Relaxed structures: Na6Ca3Ge3SeBr17

A second Se atom was put on Br sites at different distances from the first, in Se-doped Na2CaGeBr6. All runs used one cell of 30 atoms, in which the atoms and the lattice relaxed.

Na6Ca3Ge3SeBr17 (P1), spin-polarized, relaxed in HSE06:
30
Lattice="3.6829 6.3467 -0.0208 3.6684 -6.3383 -0.0123 0.0886 0.0132 -19.6687" pbc="T T T"
Br 4.925 -3.983 -18.467
Br 1.497 -2.21 -18.458
Br 4.741 -0.137 -18.455
Ca 3.727 2.122 -16.998
Na 3.733 -2.107 -16.391
Br 2.458 0.237 -15.118
Br 6.015 1.978 -15.131
Br 2.738 4.172 -15.127
Ge 3.728 -6.321 -13.678
Na 3.731 2.126 -13.096
Br 4.75 -4.372 -11.864
Br 1.269 -1.854 -11.853
Br 5.201 -0.107 -11.906
Ca 3.742 -2.092 -10.424
Na 3.745 6.29 -9.794
Br 2.879 0.064 -8.558
Br 2.408 3.962 -8.564
Se 2.558 -4.024 -8.471
Ge 4.193 2.146 -7.411
Na 3.74 -2.153 -6.467
Br 4.841 0.371 -5.466
Br 4.646 4.083 -5.456
Br 1.418 1.985 -5.268
Ca 7.321 0.06 -3.934
Na 3.564 2.157 -3.323
Br 5.982 -1.827 -2.106
Br 2.564 -4.284 -2.019
Br 2.23 -0.179 -2.031
Ge 3.599 -2.121 -0.593
Na 7.282 -0.001 -0.045

Na6Ca3Ge3SeBr17 (P1), spin-polarized, relaxed in PBEsol:
30
Lattice="3.6192 6.2908 -0.0021 3.6355 -6.3002 -0.0057 0.0212 -0.0057 -19.3027" pbc="T T T"
Br 4.822 -3.958 -18.128
Br 1.427 -2.213 -18.12
Br 4.626 -0.15 -18.113
Ca 3.62 2.087 -16.662
Na 3.629 -2.107 -16.058
Br 2.363 0.219 -14.839
Br 5.87 1.93 -14.837
Br 2.637 4.113 -14.836
Ge 7.248 -0.014 -13.398
Na 3.621 2.083 -12.836
Br 5.059 -0.138 -11.66
Br 4.629 -4.369 -11.63
Br 1.178 -1.847 -11.633
Ca 3.615 -2.116 -10.21
Na 3.613 6.243 -9.555
Br 2.758 -0.007 -8.365
Br 2.287 3.912 -8.405
Se 2.45 -3.995 -8.305
Ge 4.001 2.1 -7.197
Na 3.674 -2.151 -6.342
Br 4.789 0.323 -5.306
Br 1.494 1.942 -5.268
Br 4.57 4.041 -5.302
Ca 3.644 -6.241 -3.862
Na 3.561 2.134 -3.207
Br 5.926 -1.816 -2.067
Br 2.614 -4.248 -2.018
Br 2.223 -0.174 -2.01
Ge 3.598 -2.099 -0.564
Na 7.22 -0.007 -0.033

Na6Ca3Ge3SeBr17 (P1), spin-polarized, relaxed in r2SCAN:
30
Lattice="3.6522 6.305 -0.0168 3.6422 -6.2992 -0.0105 0.0729 0.0099 -19.6198" pbc="T T T"
Br 4.871 -3.983 -18.41
Br 1.453 -2.177 -18.401
Br 4.721 -0.129 -18.399
Ca 3.687 2.108 -16.944
Na 3.689 -2.095 -16.379
Br 2.434 0.211 -15.077
Br 5.968 1.981 -15.085
Br 2.675 4.145 -15.081
Ge 7.339 0.017 -13.655
Na 3.688 2.106 -13.087
Br 5.125 -0.094 -11.862
Br 4.729 -4.343 -11.818
Br 1.24 -1.873 -11.824
Ca 3.698 -2.086 -10.384
Na 3.707 6.247 -9.799
Se 2.513 -4.025 -8.461
Br 2.798 0.04 -8.518
Br 2.376 3.967 -8.529
Ge 4.139 2.122 -7.376
Na 3.706 -2.134 -6.484
Br 4.799 0.332 -5.422
Br 4.637 4.064 -5.414
Br 1.401 1.991 -5.265
Ca 7.272 0.056 -3.912
Na 3.554 2.14 -3.336
Br 5.955 -1.842 -2.085
Br 2.538 -4.254 -2.011
Br 2.237 -0.153 -2.024
Ge 3.584 -2.104 -0.585
Na 7.236 0.001 -0.064

Na6Ca3Ge3SeBr17 (P1), spin-polarized, relaxed in r2SCAN+D3(BJ)-ATM:
30
Lattice="3.6246 6.2623 -0.0142 3.6164 -6.2576 -0.0091 0.0621 0.0079 -19.5033" pbc="T T T"
Br 4.82 -3.974 -18.296
Br 1.422 -2.149 -18.288
Br 4.698 -0.128 -18.285
Ca 3.652 2.092 -16.837
Na 3.653 -2.084 -16.291
Br 2.416 0.19 -14.983
Br 5.926 1.979 -14.989
Br 2.628 4.115 -14.983
Ge 7.278 0.011 -13.564
Na 3.655 2.087 -13.018
Br 5.07 -0.082 -11.78
Br 4.706 -4.315 -11.738
Br 1.214 -1.878 -11.75
Ca 3.66 -2.076 -10.314
Na 3.674 6.207 -9.744
Br 2.747 0.037 -8.459
Br 2.361 3.954 -8.467
Se 2.488 -4.011 -8.411
Ge 4.087 2.108 -7.323
Na 3.672 -2.118 -6.456
Br 4.755 0.311 -5.378
Br 4.616 4.038 -5.373
Br 1.397 1.987 -5.249
Ca 7.22 0.057 -3.89
Na 3.533 2.124 -3.321
Br 5.919 -1.845 -2.071
Br 2.511 -4.222 -2.002
Br 2.232 -0.138 -2.013
Ge 3.563 -2.088 -0.578
Na 7.187 0.001 -0.078

Na6Ca3Ge3Se2Br16 (P1), close pair, relaxed in HSE06:
30
Lattice="3.8705 6.4227 0.1573 3.6422 -6.2909 -0.0748 -0.2191 -0.3562 -19.6324" pbc="T T T"
Na 7.115 -0.195 -19.539
Br 1.132 -2.55 -18.469
Br 4.607 -4.29 -18.439
Br 4.413 -0.434 -18.398
Ca 3.44 1.808 -16.927
Na 3.371 -2.448 -16.399
Br 2.163 -0.108 -15.084
Br 5.733 1.674 -15.035
Br 2.445 3.875 -15.025
Ge 7.108 -0.288 -13.644
Na 3.393 1.698 -13.046
Br 4.36 -4.724 -11.936
Br 5.038 -0.436 -11.801
Br 4.614 4.053 -11.807
Ca 3.222 -2.422 -10.648
Na 3.781 5.991 -9.59
Br 2.663 -0.426 -8.814
Se 2.931 -4.2 -8.328
Br 3.124 3.32 -8.081
Ge 5.096 2.887 -6.802
Na 4.087 -1.925 -6.64
Br 4.841 0.711 -5.504
Se 1.457 -2.108 -5.216
Br 1.432 2.269 -4.907
Ca 3.542 -6.087 -4.01
Na 3.645 2.384 -3.113
Br 6.017 -1.54 -2.085
Br 2.455 -4.197 -1.972
Br 2.181 -0.12 -2.021
Ge 3.522 -2.02 -0.628

Na6Ca3Ge3Se2Br16 (P1), close pair, relaxed in PBEsol:
30
Lattice="3.807 6.3526 0.1471 3.5967 -6.2309 -0.0614 -0.2284 -0.322 -19.2709" pbc="T T T"
Br 4.548 -4.217 -18.135
Br 1.099 -2.504 -18.114
Br 4.333 -0.404 -18.063
Ca 3.379 1.831 -16.62
Na 3.312 -2.411 -16.089
Br 2.087 -0.08 -14.818
Br 5.634 1.674 -14.763
Br 2.387 3.847 -14.752
Ge 7.028 -0.252 -13.382
Na 3.338 1.695 -12.8
Br 4.284 -4.664 -11.705
Br 4.55 4.036 -11.616
Br 4.948 -0.402 -11.527
Ca 3.173 -2.363 -10.422
Na 3.647 5.909 -9.419
Br 2.555 -0.405 -8.594
Se 2.938 -4.156 -8.164
Br 3.036 3.293 -7.976
Ge 5.027 2.898 -6.67
Na 4.067 -1.883 -6.512
Br 4.749 0.7 -5.376
Se 1.46 -2.066 -5.034
Br 1.437 2.255 -4.842
Ca 3.48 -6.008 -3.97
Na 3.595 2.328 -3.012
Br 5.892 -1.532 -2.056
Br 2.134 -0.154 -2.048
Br 2.446 -4.176 -1.935
Ge 3.518 -2.008 -0.622
Na 7.246 0.129 0.081

Na6Ca3Ge3Se2Br16 (P1), close pair, relaxed in r2SCAN:
30
Lattice="3.8186 6.3685 0.1382 3.613 -6.2493 -0.0786 -0.1574 -0.3317 -19.5706" pbc="T T T"
Br 4.619 -4.269 -18.392
Br 1.158 -2.498 -18.401
Br 4.46 -0.407 -18.343
Ca 3.464 1.815 -16.874
Na 3.392 -2.42 -16.384
Br 2.199 -0.116 -15.043
Br 5.746 1.691 -14.995
Br 2.442 3.858 -14.977
Ge 7.1 -0.283 -13.613
Na 3.415 1.694 -13.031
Br 4.416 -4.674 -11.871
Br 5.026 -0.401 -11.756
Br 4.623 4.007 -11.778
Ca 3.265 -2.39 -10.59
Na 3.754 5.93 -9.6
Br 2.671 -0.392 -8.761
Se 2.876 -4.201 -8.314
Br 3.033 3.349 -8.102
Ge 5.015 2.866 -6.803
Na 4.072 -1.909 -6.661
Br 4.759 0.674 -5.468
Se 1.437 -2.074 -5.206
Br 1.406 2.267 -4.919
Ca 3.498 -6.047 -4.014
Na 3.612 2.342 -3.134
Br 5.959 -1.57 -2.081
Br 2.429 -4.169 -1.98
Br 2.174 -0.103 -2.038
Ge 3.509 -2.003 -0.637
Na 7.27 0.147 0.045

Na6Ca3Ge3Se2Br16 (P1), close pair, relaxed in r2SCAN+D3(BJ)-ATM:
30
Lattice="3.7832 6.3212 0.1263 3.5858 -6.2064 -0.0821 -0.1169 -0.3194 -19.4332" pbc="T T T"
Br 4.621 -4.246 -18.278
Br 1.176 -2.454 -18.264
Br 4.483 -0.396 -18.219
Ca 3.481 1.815 -16.756
Na 3.415 -2.401 -16.282
Br 2.235 -0.129 -14.932
Br 5.76 1.701 -14.897
Br 2.449 3.832 -14.866
Ge 7.111 -0.271 -13.518
Na 3.446 1.688 -12.948
Br 4.454 -4.635 -11.78
Br 5.032 -0.372 -11.657
Br 4.637 3.973 -11.697
Ca 3.303 -2.362 -10.5
Na 3.742 5.882 -9.541
Br 2.673 -0.365 -8.685
Se 2.83 -4.194 -8.269
Br 2.963 3.348 -8.09
Ge 4.937 2.834 -6.779
Na 4.027 -1.898 -6.633
Br 4.68 0.653 -5.435
Se 1.406 -2.054 -5.177
Br 1.385 2.263 -4.905
Ca 3.452 -6.004 -4.008
Na 3.572 2.317 -3.121
Br 5.902 -1.576 -2.078
Br 2.391 -4.142 -1.975
Br 2.157 -0.091 -2.043
Ge 3.488 -1.988 -0.638
Na 7.213 0.142 0.011

Na6Ca3Ge3Se2Br16 (P1), middle pair, relaxed in HSE06:
30
Lattice="3.6972 6.4036 -0.0493 3.7271 -6.4205 0.142 -0.2452 0.2934 -19.4144" pbc="T T T"
Na -0.22 0.29 -19.4
Br 1.268 -1.942 -18.16
Br 4.493 0.171 -18.178
Br 4.706 -3.705 -18.111
Ca 3.426 2.46 -16.715
Na 3.518 -1.759 -16.051
Br 5.808 2.357 -14.855
Br 2.421 4.547 -14.95
Br 2.259 0.579 -14.848
Ge 3.372 -5.86 -13.117
Na 3.549 2.614 -13.017
Br 4.64 -4.035 -11.749
Br 1.001 -1.439 -11.621
Se 4.982 0.646 -11.258
Ca 3.493 -1.903 -10.31
Se 5.561 1.926 -9.33
Na 3.499 6.038 -9.246
Br 5.556 -2.579 -8.371
Br 2.5 -0.214 -8.206
Ge 3.726 1.945 -7.357
Na 3.884 -2.133 -5.848
Br 5.188 0.355 -5.488
Br 4.775 4.131 -5.407
Br 1.55 1.945 -5.223
Ca 0.092 -0.041 -3.822
Na 3.797 2.142 -3.291
Br 2.382 -0.186 -1.995
Br 2.729 -4.383 -1.911
Br 6.177 -1.922 -1.949
Ge 3.723 -2.143 -0.457

Na6Ca3Ge3Se2Br16 (P1), middle pair, relaxed in PBEsol:
30
Lattice="3.6483 6.3009 -0.0608 3.6944 -6.3272 0.1511 -0.2403 0.3253 -19.1121" pbc="T T T"
Na -0.206 0.319 -19.092
Br 1.252 -1.877 -17.872
Br 4.447 0.217 -17.895
Br 4.683 -3.607 -17.825
Ca 3.399 2.469 -16.449
Na 3.469 -1.712 -15.801
Br 5.734 2.319 -14.67
Br 2.38 4.524 -14.681
Br 2.176 0.6 -14.641
Ge 3.386 -5.805 -12.924
Na 3.524 2.544 -12.8
Br 4.645 -4.007 -11.475
Br 1.019 -1.402 -11.498
Se 4.962 0.63 -11.075
Ca 3.473 -1.859 -10.154
Se 5.476 1.995 -9.172
Na 3.473 6.032 -9.152
Br 5.532 -2.511 -8.214
Br 2.475 -0.246 -8.053
Ge 3.639 1.986 -7.202
Na 3.809 -2.077 -5.798
Br 5.131 0.37 -5.379
Br 4.665 4.05 -5.367
Br 1.521 1.928 -5.149
Ca 0.068 -0.039 -3.771
Na 3.758 2.077 -3.232
Br 2.346 -0.213 -1.995
Br 2.716 -4.321 -1.867
Br 6.103 -1.914 -1.912
Ge 3.702 -2.113 -0.454

Na6Ca3Ge3Se2Br16 (P1), middle pair, relaxed in r2SCAN:
30
Lattice="3.6679 6.3508 -0.0564 3.7082 -6.3739 0.1401 -0.2209 0.2998 -19.3777" pbc="T T T"
Br 4.702 -3.693 -18.068
Br 1.266 -1.9 -18.113
Br 4.517 0.19 -18.134
Ca 3.43 2.453 -16.682
Na 3.516 -1.742 -16.063
Br 2.396 4.522 -14.909
Br 2.259 0.561 -14.82
Br 5.805 2.36 -14.84
Ge 3.388 -5.818 -13.103
Na 3.543 2.574 -13.016
Br 4.673 -4.03 -11.68
Br 1.023 -1.458 -11.64
Se 4.968 0.64 -11.233
Ca 3.49 -1.889 -10.295
Se 5.518 1.945 -9.296
Na 3.492 6.018 -9.316
Br 5.554 -2.531 -8.349
Br 2.469 -0.222 -8.191
Ge 3.695 1.945 -7.333
Na 3.843 -2.115 -5.906
Br 5.141 0.336 -5.445
Br 4.741 4.096 -5.39
Br 1.512 1.946 -5.208
Ca 0.082 -0.04 -3.801
Na 3.773 2.11 -3.314
Br 2.379 -0.172 -1.989
Br 2.697 -4.347 -1.893
Br 6.149 -1.942 -1.931
Ge 3.709 -2.128 -0.461
Na 0.032 -0.006 -0.001

Na6Ca3Ge3Se2Br16 (P1), middle pair, relaxed in r2SCAN+D3(BJ)-ATM:
30
Lattice="3.6381 6.2984 -0.0637 3.6861 -6.326 0.1446 -0.2134 0.3173 -19.2679" pbc="T T T"
Br 4.673 -3.656 -17.957
Br 1.247 -1.842 -17.997
Br 4.509 0.213 -18.019
Ca 3.414 2.461 -16.587
Na 3.492 -1.717 -15.982
Br 5.777 2.358 -14.768
Br 2.352 4.502 -14.794
Br 2.233 0.558 -14.742
Ge 3.403 -5.784 -13.037
Na 3.532 2.533 -12.945
Br 4.695 -4.032 -11.552
Br 1.046 -1.459 -11.616
Se 4.948 0.639 -11.164
Ca 3.49 -1.869 -10.24
Na 3.493 6.019 -9.338
Se 5.475 1.964 -9.236
Br 5.56 -2.47 -8.295
Br 2.439 -0.229 -8.143
Ge 3.654 1.957 -7.281
Na 3.797 -2.092 -5.925
Br 5.084 0.323 -5.392
Br 4.701 4.058 -5.361
Br 1.471 1.952 -5.185
Ca 0.065 -0.036 -3.777
Na 3.734 2.083 -3.308
Br 2.363 -0.16 -1.979
Br 2.655 -4.311 -1.865
Br 6.107 -1.95 -1.906
Ge 3.685 -2.11 -0.46
Na 0.031 -0.003 -0.006

Na6Ca3Ge3Se2Br16 (P1), far pair, relaxed in HSE06:
30
Lattice="3.6329 6.5323 0.1134 3.698 -6.5692 0.0023 -0.317 -0.1719 -19.687" pbc="T T T"
Na 0.096 -0.121 -19.642
Br 4.627 0.666 -19.232
Br 4.599 -4.141 -18.339
Br 1.449 -2.2 -18.293
Ca 3.524 2.185 -16.985
Na 3.443 -2.351 -16.007
Br 2.304 0.188 -15.293
Br 5.711 1.821 -15.106
Br 2.473 4.175 -15.149
Ge 3.432 6.373 -13.521
Na 3.469 2.008 -13.129
Br 1.006 -2.051 -12.051
Br 4.47 -4.737 -11.968
Br 4.943 -0.336 -11.971
Ca 3.445 -2.424 -10.429
Na 7.094 -0.174 -9.617
Br 2.535 -0.251 -8.768
Br 5.749 -2.541 -8.654
Se 2.272 -4.305 -8.54
Ge 3.813 2.035 -7.426
Na 3.381 -2.176 -6.658
Br 4.351 4.09 -5.27
Br 4.711 0.006 -5.129
Br 3.971 -4.048 -3.9
Ca 3.406 6.154 -3.65
Na 3.561 2.014 -3.278
Br 2.236 -0.365 -2.178
Se 2.639 -4.588 -1.805
Br 2.619 4.314 -1.624
Ge 3.706 -2.447 -0.57

Na6Ca3Ge3Se2Br16 (P1), far pair, relaxed in PBEsol:
30
Lattice="3.5888 6.4153 0.1213 3.6643 -6.4574 -0.0093 -0.3096 -0.2012 -19.319" pbc="T T T"
Na 0.072 -0.127 -19.268
Br 4.499 0.617 -18.952
Br 4.545 -4.098 -17.976
Br 1.438 -2.189 -17.946
Ca 3.453 2.108 -16.682
Na 3.418 -2.387 -15.66
Br 2.246 0.136 -14.998
Br 5.639 1.664 -14.874
Br 2.484 4.062 -14.85
Ge -0.165 -0.189 -13.404
Na 3.469 1.917 -12.83
Br 4.442 -4.66 -11.772
Br 1.038 -2.055 -11.817
Br 4.901 -0.389 -11.727
Ca 3.427 -2.424 -10.214
Na 7.038 -0.206 -9.453
Br 2.548 -0.243 -8.587
Br 5.717 -2.561 -8.479
Se 2.271 -4.268 -8.369
Ge 3.745 1.953 -7.234
Na 3.376 -2.212 -6.515
Br 4.289 4.046 -5.185
Br 4.637 0.02 -5.045
Br 3.989 -3.922 -3.875
Ca 7.021 -0.353 -3.606
Na 3.493 2.032 -3.226
Br 2.228 -0.375 -2.15
Se 2.571 -4.492 -1.793
Br 2.593 4.303 -1.562
Ge 3.636 -2.336 -0.597

Na6Ca3Ge3Se2Br16 (P1), far pair, relaxed in r2SCAN:
30
Lattice="3.6002 6.4726 0.123 3.6784 -6.5167 0.0009 -0.3379 -0.1874 -19.6101" pbc="T T T"
Na 0.057 -0.134 -19.583
Br 4.551 0.635 -19.17
Br 4.547 -4.156 -18.246
Br 1.401 -2.176 -18.206
Ca 3.463 2.144 -16.905
Na 3.41 -2.364 -15.99
Br 2.271 0.145 -15.208
Br 2.424 4.123 -15.067
Br 5.661 1.777 -15.047
Ge 3.385 6.305 -13.451
Na 3.435 1.974 -13.072
Br 0.977 -2.065 -11.98
Br 4.448 -4.693 -11.911
Br 4.87 -0.334 -11.895
Ca 3.402 -2.42 -10.371
Na 7.028 -0.188 -9.616
Br 2.478 -0.26 -8.707
Br 5.7 -2.527 -8.599
Se 5.825 2.168 -8.388
Ge 3.741 1.989 -7.372
Na 3.374 -2.205 -6.621
Br 4.337 4.069 -5.233
Br 4.671 -0.029 -5.095
Br 3.996 -3.987 -3.932
Ca 3.384 6.122 -3.628
Na 3.524 2.011 -3.299
Br 2.251 -0.357 -2.157
Se 2.615 -4.537 -1.824
Br 2.621 4.278 -1.591
Ge 3.682 -2.409 -0.575

Na6Ca3Ge3Se2Br16 (P1), far pair, relaxed in r2SCAN+D3(BJ)-ATM:
30
Lattice="3.5691 6.4173 0.1375 3.6622 -6.4696 -0.0046 -0.3622 -0.2171 -19.4689" pbc="T T T"
Na 0.02 -0.157 -19.443
Br 4.482 0.585 -19.034
Br 4.491 -4.167 -18.109
Br 1.374 -2.171 -18.075
Ca 3.411 2.095 -16.781
Na 3.376 -2.369 -15.889
Br 2.231 0.103 -15.082
Br 2.376 4.069 -14.952
Br 5.606 1.728 -14.932
Ge 3.333 6.231 -13.345
Na 3.392 1.93 -12.965
Br 0.94 -2.09 -11.884
Br 4.415 -4.675 -11.824
Br 4.798 -0.351 -11.792
Ca 3.35 -2.432 -10.287
Na 6.956 -0.221 -9.554
Br 2.417 -0.285 -8.621
Br 5.646 -2.536 -8.524
Se 5.762 2.095 -8.302
Ge 3.677 1.93 -7.288
Na 3.365 -2.234 -6.569
Br 4.316 4.043 -5.19
Br 4.636 -0.061 -5.045
Br 4.001 -3.933 -3.928
Ca 3.37 6.085 -3.595
Na 3.509 2.003 -3.281
Br 2.254 -0.335 -2.134
Se 2.606 -4.49 -1.835
Br 2.63 4.236 -1.556
Ge 3.673 -2.37 -0.58
